Computed properties of CsLi2SbCl6 (R-3)

This crystal was derived from CsLi2BiCl6 (R-3) by replacing Bi by Sb.

Method
Structure relaxed by r2SCAN in our DFT code. Also run on that structure: the hybrid HSE06 (our DFT code). Relaxed separately: PBEsol (our DFT code).

Computing times, on virtual CPUs of a shared AMD EPYC server
Method | k-points | One run
r2SCAN (our DFT code) | 5×5×5 | 64 s on 1 CPU
PBEsol (our DFT code) | 5×5×5 | 38 s on 1 CPU
MS2 (VASP) | 5×5×5 | not given
MGGAC (VASP) | 5×5×5 | not given
DD-RSH-CAM (VASP) | 3×3×3 | not given
HSE06 (our DFT code) | 3×3×3 | 47 s on 1 CPU
One run is the wall time to compute the 10-atom cell from scratch, at fixed geometry with those k-points, plus any analysis of its bands, orbitals and charges, which differs between methods. One run of DD-RSH-CAM (VASP) leaves out the run for its permittivity.

Spin-orbit coupling is left out of the properties listed below, though the crystal holds Sb.

Properties
Band gap (eV): r2SCAN gives 3.59, HSE06 gives 4.12, PBEsol gives 3.19
Formation energy (eV/atom): r2SCAN gives −1.699, PBEsol gives −1.556
Volume per atom (Å³): r2SCAN gives 31.27, PBEsol gives 30.18
Mean static permittivity: r2SCAN gives 11.0, PBEsol gives 9.9
Bulk modulus (GPa): PBEsol gives 15
Harmonic-mean electron mass (m_e): r2SCAN gives 1.140, PBEsol gives 0.965

In r2SCAN the gap is nearly direct; the valence edge is mainly Cl p and Sb s; the conduction edge is mainly Sb p and Cl p. The hybrid DD-RSH-CAM in the program VASP disagrees on the band gap, giving 5.68 eV.

Stability
At 0 K, r2SCAN finds no imaginary vibration at the zone centre.

Structure
The crystal is trigonal (R-3). Its primitive cell in POSCAR format:
CsLi2SbCl6
1.0
-3.2901 0 5.6986
-6.5802 0 0
3.2901 -8.3393 -1.8995
Li Cl Cs Sb
2 6 1 1
Direct
0.83 0.83 0.4899
0.17 0.17 0.5101
0.8988 0.2176 0.6725
0.1012 0.7824 0.3275
0.2176 0.5561 0.6725
0.7824 0.4439 0.3275
0.5561 0.8988 0.6725
0.4439 0.1012 0.3275
0 0 0
0.5 0.5 0.5

Cs has 6 Cl at 3.49 Å; Li has 6 Cl at 2.55 to 2.66 Å; Sb has 6 Cl at 2.66 Å.